W2V2Si3Ge (Pm)

This crystal was built from W2Ti2Si3Ge (Pm; itself made from TiSi by substitution) by replacing Ti by V.

Method
We optimised the atoms and lattice with plane-wave r2SCAN in our DFT code, keeping the symmetry. For comparison we relaxed it with PBEsol (our DFT code).

Computing times, on virtual CPUs of a shared AMD EPYC server
Method | k-points | One run
r2SCAN (our DFT code) | 8×13×5 | 1.8 min on 1 CPU
PBEsol (our DFT code) | 8×13×5 | 1.8 min on 1 CPU
mBEEF (VASP) | 8×13×5 | not given
r2SCAN+SOC (our DFT code) | 8×13×5 | 3 min on 2 CPUs
HISS (our DFT code) | 7×11×4 | 3.6 min on 4 CPUs
HSE06 (our DFT code) | 7×11×4 | 2.6 min on 4 CPUs
One run is the wall time to compute the 8-atom cell from scratch, at fixed geometry with those k-points, plus any analysis of its bands, orbitals and charges, which differs between methods.

The resistivity is only the part that phonons cause in a perfect, ordered crystal, by the Boltzmann equation with harmonic phonons and no thermal expansion. In tests, half of 74 compounds measured 1.1 to 2 times r2SCAN's value, or 1.2 to 2.1 times PBEsol's, in part from their defects. A quarter measured more, carbides often several times as much, and a few about a third less than was computed. Spin-orbit coupling is left out, and can matter with W: in tests with Ta, W, Re, Ir and Pt, leaving it out put the resistivity 4 to 36% low. The mean over directions is the inverse of the mean conductivity, and is near a polycrystal's value.

Structure
The crystal is monoclinic (Pm). Its primitive cell in JSON:
{"lattice_angstrom": [[5.1923, 0.0, -0.0011], [0.0, 2.9787, 0.0], [-0.0015, 0.0, 7.3822]], "species": ["Si", "Si", "Si", "V", "V", "Ge", "W", "W"], "fractional": [[0.381, 0.0, 0.2446], [0.3514, 0.0, 0.755], [0.8475, 0.5, 0.2435], [0.5297, 0.5, 0.9928], [0.037, 0.0, 0.0155], [0.8802, 0.5, 0.7579], [0.0358, 0.0, 0.4838], [0.5314, 0.5, 0.5068]]}

Properties
Property | r2SCAN | PBEsol
Formation energy (eV/atom) | −0.079 | −0.189
Volume per atom (Å³) | 14.27 | 14.05
Resistivity from phonons at 300 K (mean over directions), in μΩ cm | 34.0 | 25.5
Bulk modulus (GPa) | n/a | 200

It has no band gap in r2SCAN, and the states at the Fermi level are mainly V d and W d. It has none in HISS or HSE06 either.

Stability
At 0 K, r2SCAN finds no imaginary vibration in a supercell of 128 atoms.